Relaxed structures: Mg4Sc5Ni

The amount of Cd in Mg4Sc5Ni was varied, by putting it in place of one Mg atom (site 1 of 2) in cells of 20 and 10 atoms. In each cell the atoms and the lattice relaxed.

Mg4Sc5Ni (P4/mmm), spin-polarized, relaxed in PBEsol (our DFT code):
{"group": "P4/mmm", "cell": {"a": 3.201, "c": 20.767}, "sites": [["Mg", "2h", 0.5, 0.5, 0.1066], ["Mg", "2h", 0.5, 0.5, 0.3185], ["Ni", "1d", 0.5, 0.5, 0.5], ["Sc", "1a", 0, 0, 0], ["Sc", "2g", 0, 0, 0.2132], ["Sc", "2g", 0, 0, 0.4288]]}

Cd substituting for Mg (site 1 of 2) in Mg4Sc5Ni (P4/mmm), 12.5% Cd, spin-polarized, relaxed in PBEsol (our DFT code):
20
Lattice="-3.1935 3.1935 0 -3.1935 -3.1935 0 3.1935 0 20.6468" pbc="T T T"
Sc -3.193 0 0.09
Sc 0 0 0.09
Cd -1.597 -1.597 2.198
Mg -1.597 1.597 2.2
Sc -3.193 0 4.309
Sc 0 0 4.309
Mg -1.597 -1.597 6.529
Mg -1.597 1.597 6.517
Sc -3.193 0 8.819
Sc 0 0 8.819
Ni -1.597 -1.597 10.301
Ni -1.597 1.597 10.315
Sc -3.193 0 11.792
Sc 0 0 11.792
Mg -1.597 -1.597 14.084
Mg -1.597 1.597 14.082
Sc -3.193 0 16.283
Sc 0 0 16.283
Mg -1.597 -1.597 18.511
Mg -1.597 1.597 18.499

Cd substituting for Mg (site 1 of 2) in Mg4Sc5Ni (P4/mmm), 12.5% Cd, spin-polarized, relaxed in r2SCAN (VASP):
20
Lattice="-3.2135 3.2135 0 -3.2135 -3.2135 0 3.2135 0 20.9384" pbc="T T T"
Sc -3.214 0 0.083
Sc 0 0 0.083
Cd -1.607 -1.607 2.229
Mg -1.607 1.607 2.23
Sc -3.214 0 4.378
Sc 0 0 4.378
Mg -1.607 -1.607 6.627
Mg -1.607 1.607 6.618
Sc -3.214 0 8.944
Sc 0 0 8.944
Ni -1.607 -1.607 10.452
Ni -1.607 1.607 10.461
Sc -3.214 0 11.963
Sc 0 0 11.963
Mg -1.607 -1.607 14.278
Mg -1.607 1.607 14.278
Sc -3.214 0 16.508
Sc 0 0 16.508
Mg -1.607 -1.607 18.766
Mg -1.607 1.607 18.758

Cd substituting for Mg (site 1 of 2) in Mg4Sc5Ni (P4/mmm), 25% Cd, spin-polarized, relaxed in PBEsol (our DFT code):
10
Lattice="3.1948 0 0 0 3.1948 0 0 0 20.5563" pbc="T T T"
Sc 0 0 0.142
Cd 1.597 1.597 2.184
Sc 0 0 4.23
Mg 1.597 1.597 6.459
Sc 0 0 8.774
Ni 1.597 1.597 10.26
Sc 0 0 11.734
Mg 1.597 1.597 14.036
Sc 0 0 16.23
Mg 1.597 1.597 18.454

Cd substituting for Mg (site 1 of 2) in Mg4Sc5Ni (P4/mmm), 25% Cd, spin-polarized, relaxed in r2SCAN (VASP):
10
Lattice="3.2225 0 0 0 3.2225 0 0 0 20.769" pbc="T T T"
Sc 0 0 0.137
Cd 1.611 1.611 2.21
Sc 0 0 4.288
Mg 1.611 1.611 6.534
Sc 0 0 8.864
Ni 1.611 1.611 10.365
Sc 0 0 11.855
Mg 1.611 1.611 14.175
Sc 0 0 16.393
Mg 1.611 1.611 18.642
